Relaxed structures: BaWO4

In BaWO4, one Ba atom in 4 was replaced by Ti, Zr or Ce. All runs used one cell of 24 atoms, in which the atoms and the lattice relaxed.

Ti substituting for Ba in BaWO4 (I41/a), 1 in 4, spin-polarized, relaxed in PBEsol (our DFT code):
24
Lattice="-2.7407 -3.0468 -6.4985 2.6217 2.5474 -6.2266 5.2947 -5.5275 -0.1697" pbc="T T T"
O 3.742 -5.208 -10.559
O 1.079 -1.584 -10.116
W 2.617 -5.883 -9.362
W 2.386 -0.536 -9.373
O 1.534 -4.437 -8.809
Ti 0.2 -2.915 -8.755
O 3.783 -7.15 -8.541
O 3.472 -1.577 -8.413
O 1.603 0.774 -8.42
O 3.991 -4.692 -7.775
O 0.782 -1.778 -7.311
W 0.288 -5.463 -7.082
W 4.881 -6.002 -6.853
Ba 2.915 -2.672 -6.082
Ba 2.532 2.204 -6.106
O 1.393 -4.786 -5.86
O 4.395 -0.559 -5.78
O 3.731 -6.719 -5.704
O 0.689 0.446 -5.674
O 0.794 -2.393 -4.382
O 4.258 -3.67 -4.001
Ba 2.56 -5.665 -3.504
O 1.825 -1.275 -1.489
O 3.85 -3.869 -1.359

Zr substituting for Ba in BaWO4 (I41/a), 1 in 4, relaxed in PBEsol (our DFT code):
24
Lattice="-2.3719 -2.8874 -5.3784 2.3719 2.8874 -5.3784 5.2476 -6.2727 0" pbc="T T T"
O 0.99 -1.188 -8.904
O 3.8 -5.321 -8.648
W 2.75 -6.148 -7.476
O 3.917 -7.65 -7.149
O 1.582 -4.647 -7.149
O 3.687 -0.807 -7.074
O 1.309 0.558 -7.074
O 1 -1.988 -6.48
O 1.524 -6.805 -5.868
O 3.976 -5.492 -5.868
W 0.19 -0.489 -5.774
Ba 7.205 -3.587 -5.409
Ba 3.039 -2.935 -5.409
O 0.954 -4.395 -4.437
O -0.702 -1.629 -4.437
O 3.893 -0.609 -4.402
O 1.103 0.361 -4.402
Ba 2.75 -6.148 -3.508
O 1.634 -1.948 -3.526
O 4.072 -4.088 -3.27
W 0.126 -3.012 -3.114
Zr 2.498 -0.124 -2.827
O 1.623 -1.148 -1.102
W 2.434 -2.647 -0.396

Zr substituting for Ba in BaWO4 (I41/a), 1 in 4, relaxed in r2SCAN (VASP):
24
Lattice="-2.3774 -2.907 -5.4153 2.3774 2.907 -5.4153 5.2761 -6.3288 0" pbc="T T T"
O 1.003 -1.201 -8.96
O 3.811 -5.366 -8.706
W 2.768 -6.2 -7.524
O 3.938 -7.711 -7.204
O 1.599 -4.689 -7.204
O 3.701 -0.818 -7.119
O 1.314 0.561 -7.119
O 1.006 -2.004 -6.526
O 1.527 -6.855 -5.921
O 4.009 -5.545 -5.921
W 0.191 -0.506 -5.812
Ba 7.223 -3.62 -5.443
Ba 3.068 -2.966 -5.443
O 0.974 -4.44 -4.475
O -0.713 -1.632 -4.475
O 3.906 -0.611 -4.438
O 1.109 0.354 -4.438
Ba 2.768 -6.2 -3.503
O 1.635 -1.963 -3.545
O 4.103 -4.127 -3.29
W 0.13 -3.036 -3.123
Zr 2.508 -0.129 -2.854
O 1.632 -1.16 -1.111
W 2.447 -2.658 -0.397

Zr substituting for Ba in BaWO4 (I41/a), 1 in 4, relaxed in HSE06 (our DFT code):
24
Lattice="-2.3698 -2.8805 -5.4292 2.3698 2.8805 -5.4292 5.2881 -6.2946 0" pbc="T T T"
O 1.017 -1.186 -8.964
O 3.819 -5.348 -8.732
W 2.781 -6.161 -7.567
O 3.928 -7.658 -7.223
O 1.635 -4.664 -7.223
O 3.712 -0.827 -7.093
O 1.302 0.56 -7.093
O 0.974 -1.968 -6.547
O 1.538 -6.815 -5.959
O 4.024 -5.508 -5.959
W 0.176 -0.48 -5.82
Ba 7.281 -3.617 -5.461
Ba 3.021 -2.945 -5.461
O 0.976 -4.448 -4.518
O -0.702 -1.58 -4.518
O 3.898 -0.607 -4.461
O 1.116 0.34 -4.461
Ba 2.781 -6.161 -3.513
O 1.627 -1.961 -3.534
O 4.113 -4.094 -3.303
W 0.137 -3.014 -3.092
Zr 2.507 -0.133 -2.859
O 1.67 -1.179 -1.118
W 2.468 -2.667 -0.39
